Relaxed structures: GeSb2SeTe3

In a sheet of strained GeSb2SeTe3, one Sb atom in 8 (site 2 of 2) was replaced by Sn or Pb. All runs used one cell of 28 atoms, in which the atoms relaxed at a fixed lattice.

A sheet of GeSb2SeTe3, under +1% of biaxial strain in its plane, relaxed in PBEsol (VASP):
28
Lattice="8.3346 0 0 -4.1673 7.218 0 0 0 23.9671" pbc="T T F"
Se 0 0 6.627
Se 4.167 0 6.627
Se -2.084 3.609 6.627
Se 2.084 3.609 6.627
Ge 2.084 1.203 7.759
Ge 6.251 1.203 7.759
Ge 0 4.812 7.759
Ge 4.167 4.812 7.759
Te 0 2.406 9.844
Te 4.167 2.406 9.844
Te -2.084 6.015 9.844
Te 2.084 6.015 9.844
Sb 0 0 11.606
Sb 4.167 0 11.606
Sb -2.084 3.609 11.606
Sb 2.084 3.609 11.606
Te 2.084 1.203 13.626
Te 6.251 1.203 13.626
Te 0 4.812 13.626
Te 4.167 4.812 13.626
Sb 0 2.406 15.636
Sb 4.167 2.406 15.636
Sb -2.084 6.015 15.636
Sb 2.084 6.015 15.636
Te 0 0 17.375
Te 4.167 0 17.375
Te -2.084 3.609 17.375
Te 2.084 3.609 17.375

Sn substituting for Sb (site 2 of 2) in a sheet of GeSb2SeTe3, under +1% of biaxial strain in its plane, 1 in 8, relaxed in PBEsol (VASP):
28
Lattice="8.3346 0 0 -4.1673 7.218 0 0 0 23.9671" pbc="T T F"
Se 0 0.007 6.605
Se -2.078 3.606 6.605
Se 2.078 3.606 6.605
Se 4.167 0 6.661
Ge 2.058 1.218 7.752
Ge 6.277 1.218 7.752
Ge 0 4.782 7.752
Ge 4.167 4.812 7.777
Te 0 2.406 9.841
Te 4.167 2.403 9.842
Te -2.081 6.017 9.842
Te 2.081 6.017 9.842
Sb 2.089 3.612 11.604
Sb 6.246 3.612 11.604
Sb 4.167 7.212 11.604
Sb 4.167 0 11.666
Te 2.088 1.2 13.619
Te 6.246 1.2 13.619
Te 0 4.817 13.619
Te 4.167 4.812 13.624
Sn 0 2.406 15.644
Sb 4.167 2.413 15.648
Sb -2.09 6.011 15.648
Sb 2.09 6.011 15.648
Te 4.167 0 17.38
Te 2.099 3.618 17.365
Te 6.235 3.618 17.365
Te 4.167 7.2 17.365

Pb substituting for Sb (site 2 of 2) in a sheet of GeSb2SeTe3, under +1% of biaxial strain in its plane, 1 in 8, spin-polarized, relaxed in PBEsol (VASP):
28
Lattice="8.3346 0 0 -4.1673 7.218 0 0 0 23.9671" pbc="T T F"
Se 0 0.01 6.62
Se 4.167 0 6.623
Se -2.075 3.604 6.62
Se 2.075 3.604 6.62
Ge 2.08 1.205 7.747
Ge 6.255 1.205 7.747
Ge 0 4.807 7.747
Ge 4.167 4.812 7.77
Te 0 2.406 9.832
Te 4.167 2.407 9.82
Te -2.084 6.015 9.82
Te 2.084 6.015 9.82
Sb 4.167 0 11.636
Sb -2.084 3.609 11.609
Sb 2.084 3.609 11.609
Sb -4.167 7.217 11.609
Te 2.11 1.188 13.565
Te 6.225 1.188 13.565
Te 0 4.843 13.565
Te 4.167 4.812 13.627
Pb 0 2.406 15.674
Sb 4.167 2.431 15.67
Sb -2.105 6.003 15.67
Sb 2.105 6.003 15.67
Te 4.167 0 17.382
Te 2.168 3.658 17.418
Te 6.166 3.658 17.418
Te 4.167 7.12 17.418
